Relaxed structures: CsLaSTe

In CsLaSTe, every La atom was replaced by Sc, Y or Lu. Each began in the structure of CsLaSTe, and the atoms and the lattice relaxed within its symmetry.

CsLaSTe (R3m), relaxed in WC (GPAW):
{"group": "R3m", "cell": {"a": 4.463, "c": 25.191}, "sites": [["Cs", "3a", 0, 0, 0.0005], ["La", "3a", 0, 0, 0.4868], ["S", "3a", 0, 0, 0.7665], ["Te", "3a", 0, 0, 0.2286]]}

CsLaSTe (R3m), relaxed in TM (VASP):
{"group": "R3m", "cell": {"a": 4.474, "c": 25.497}, "sites": [["Cs", "3a", 0, 0, 0.0009], ["La", "3a", 0, 0, 0.487], ["S", "3a", 0, 0, 0.766], ["Te", "3a", 0, 0, 0.2285]]}

CsScSTe (R3m), relaxed in PBEsol (our DFT code):
{"group": "R3m", "cell": {"a": 4.031, "c": 24.965}, "sites": [["Cs", "3a", 0, 0, 0.0028], ["S", "3a", 0, 0, 0.7699], ["Sc", "3a", 0, 0, 0.4869], ["Te", "3a", 0, 0, 0.2228]]}

CsScSTe (R3m), relaxed in WC (GPAW):
{"group": "R3m", "cell": {"a": 4.033, "c": 24.975}, "sites": [["Cs", "3a", 0, 0, 0.0028], ["S", "3a", 0, 0, 0.77], ["Sc", "3a", 0, 0, 0.4869], ["Te", "3a", 0, 0, 0.2227]]}

CsScSTe (R3m), relaxed in TM (VASP):
{"group": "R3m", "cell": {"a": 4.049, "c": 25.284}, "sites": [["Cs", "3a", 0, 0, 0.0028], ["S", "3a", 0, 0, 0.7698], ["Sc", "3a", 0, 0, 0.4872], ["Te", "3a", 0, 0, 0.2225]]}

CsYSTe (R3m), relaxed in PBEsol (our DFT code):
{"group": "R3m", "cell": {"a": 4.227, "c": 25.182}, "sites": [["Cs", "3a", 0, 0, 0.9985], ["S", "3a", 0, 0, 0.2325], ["Te", "3a", 0, 0, 0.7738], ["Y", "3a", 0, 0, 0.5128]]}

CsYSTe (R3m), relaxed in WC (GPAW):
{"group": "R3m", "cell": {"a": 4.227, "c": 25.19}, "sites": [["Cs", "3a", 0, 0, 0.0015], ["S", "3a", 0, 0, 0.7676], ["Te", "3a", 0, 0, 0.2261], ["Y", "3a", 0, 0, 0.4872]]}

CsYSTe (R3m), relaxed in TM (VASP):
{"group": "R3m", "cell": {"a": 4.241, "c": 25.509}, "sites": [["Cs", "3a", 0, 0, 0.9983], ["S", "3a", 0, 0, 0.2326], ["Te", "3a", 0, 0, 0.7741], ["Y", "3a", 0, 0, 0.5126]]}

CsLuSTe (R3m), relaxed in PBEsol (our DFT code):
{"group": "R3m", "cell": {"a": 4.151, "c": 25.122}, "sites": [["Cs", "3a", 0, 0, 0.9983], ["Lu", "3a", 0, 0, 0.5127], ["S", "3a", 0, 0, 0.2316], ["Te", "3a", 0, 0, 0.775]]}

CsLuSTe (R3m), relaxed in WC (GPAW):
{"group": "R3m", "cell": {"a": 4.152, "c": 25.113}, "sites": [["Cs", "3a", 0, 0, 0.9982], ["Lu", "3a", 0, 0, 0.5127], ["S", "3a", 0, 0, 0.2317], ["Te", "3a", 0, 0, 0.775]]}

CsLuSTe (R3m), held on the lattice of CsLaSTe, relaxed in r2SCAN (our DFT code):
{"group": "R3m", "cell": {"a": 4.529, "c": 25.635}, "sites": [["Cs", "3a", 0, 0, 0.9986], ["Lu", "3a", 0, 0, 0.5119], ["S", "3a", 0, 0, 0.2278], ["Te", "3a", 0, 0, 0.7794]]}

CsLuSTe (R3m), held on the lattice of CsLaSTe, relaxed in PBEsol (our DFT code):
{"group": "R3m", "cell": {"a": 4.461, "c": 25.168}, "sites": [["Cs", "3a", 0, 0, 0.9989], ["Lu", "3a", 0, 0, 0.5123], ["S", "3a", 0, 0, 0.2279], ["Te", "3a", 0, 0, 0.7784]]}

CsLuSTe (R3m), held on the lattice of CsLaSTe, relaxed in WC (GPAW):
{"group": "R3m", "cell": {"a": 4.463, "c": 25.191}, "sites": [["Cs", "3a", 0, 0, 0.9989], ["Lu", "3a", 0, 0, 0.5123], ["S", "3a", 0, 0, 0.2279], ["Te", "3a", 0, 0, 0.7785]]}
